Tetragonal Sr2TiBiSe6 from first principles

This crystal was derived from Sr2TiNbO6 (P4/mmm; itself made from SrTiO3 by substitution) by replacing O by Se, then replacing Nb by Bi.

We optimised the atoms and lattice with plane-wave PBE in VASP, keeping the symmetry. For comparison we relaxed it with the machine-learned potential SevenNet-l3i5.

Computing times, on virtual CPUs of a shared server
Method | k-points | One run
PBE (VASP) | 7×7×3 | 3.7 min on 1 CPU
LAK (VASP) | 7×7×3 | 7.1 min on 2 CPUs
SevenNet-l3i5 | n/a | under 1 s on 1 CPU
One run is the wall time to compute the 10-atom cell from scratch, at fixed geometry with those k-points, plus any analysis of its bands, orbitals and charges, which differs between methods.

A machine-learned potential finds that this structure, once disturbed, distorts and gains at least 264 meV per atom. The density of states is a broadened average over interpolated bands, and can be 20% or more from the value at the Fermi level itself.

The crystal is tetragonal, P4/mmm (No. 123), with a = 5.330 Å, c = 10.489 Å. Its sites are Se 2f (0, 1/2, 0), 2h (1/2, 1/2, 0.2319), 2e (0, 1/2, 1/2); Ti 1c (1/2, 1/2, 0); Sr 2g (0, 0, 0.2224); Bi 1d (1/2, 1/2, 1/2).

Property | PBE | SevenNet-l3i5
Formation energy (eV/atom) | −0.888 | −0.940
Volume per atom (Å³) | 29.80 | 29.58
Density of states at E_F (states/eV per atom) | 0.48 | n/a

It has no band gap in PBE, and the states at the Fermi level are mainly Se p.

At 0 K, SevenNet-l3i5 finds it unstable, with imaginary vibration at the zone centre (down to 145i cm⁻¹).